Relaxed structures: BeSe

In BeSe, one Be atom in 27 was replaced by Cr or Fe. All runs used one cell of 54 atoms, in which the atoms and the lattice relaxed.

Cr substituting for Be in BeSe (F-43m), 1 in 27, spin-polarized, relaxed in r2SCAN (VASP):
{"group": "F-43m", "cell": {"a": 15.581}, "sites": [["Be", "16e", 0.1665, 0.1665, 0.3335], ["Be", "16e", 0.1666, 0.1666, 0.6666], ["Be", "24f", 0, 0, 0.3333], ["Be", "48h", 0, 0.1681, 0.8319], ["Cr", "4a", 0, 0, 0], ["Se", "4d", 0.25, 0.25, 0.75], ["Se", "16e", 0.0833, 0.0833, 0.4167], ["Se", "16e", 0.0904, 0.0904, 0.0904], ["Se", "24g", 0.0834, 0.25, 0.25], ["Se", "48h", 0.0833, 0.0833, 0.75]]}

Cr substituting for Be in BeSe (F-43m), 1 in 27, spin-polarized, relaxed in PBEsol (VASP):
{"group": "F-43m", "cell": {"a": 15.477}, "sites": [["Be", "16e", 0.1665, 0.1665, 0.3335], ["Be", "16e", 0.1666, 0.1666, 0.6666], ["Be", "24f", 0, 0, 0.3334], ["Be", "48h", 0.0003, 0.168, 0.832], ["Cr", "4a", 0, 0, 0], ["Se", "4d", 0.25, 0.25, 0.75], ["Se", "16e", 0.0833, 0.0833, 0.4167], ["Se", "16e", 0.09, 0.09, 0.09], ["Se", "24g", 0.0834, 0.25, 0.25], ["Se", "48h", 0.0833, 0.0833, 0.75]]}

Fe substituting for Be in BeSe (F-43m), 1 in 27, spin-polarized, relaxed in r2SCAN (VASP):
{"group": "F-43m", "cell": {"a": 15.565}, "sites": [["Be", "16e", 0.1665, 0.1665, 0.3335], ["Be", "16e", 0.1666, 0.1666, 0.6666], ["Be", "24f", 0, 0, 0.3333], ["Be", "48h", 0, 0.1679, 0.1679], ["Fe", "4a", 0, 0, 0], ["Se", "4d", 0.25, 0.25, 0.75], ["Se", "16e", 0.0833, 0.0833, 0.4167], ["Se", "16e", 0.0886, 0.0886, 0.0886], ["Se", "24g", 0.0834, 0.25, 0.25], ["Se", "48h", 0.0833, 0.0833, 0.75]]}

Fe substituting for Be in BeSe (F-43m), 1 in 27, spin-polarized, relaxed in PBEsol (VASP):
{"group": "F-43m", "cell": {"a": 15.461}, "sites": [["Be", "16e", 0.1666, 0.1666, 0.3334], ["Be", "16e", 0.1666, 0.1666, 0.6666], ["Be", "24f", 0, 0, "1/3"], ["Be", "48h", 0.0001, 0.1678, 0.8322], ["Fe", "4a", 0, 0, 0], ["Se", "4d", 0.25, 0.25, 0.75], ["Se", "16e", 0.0833, 0.0833, 0.4167], ["Se", "16e", 0.0882, 0.0882, 0.0882], ["Se", "24g", 0.0835, 0.25, 0.25], ["Se", "48h", 0.0833, 0.0833, 0.75]]}
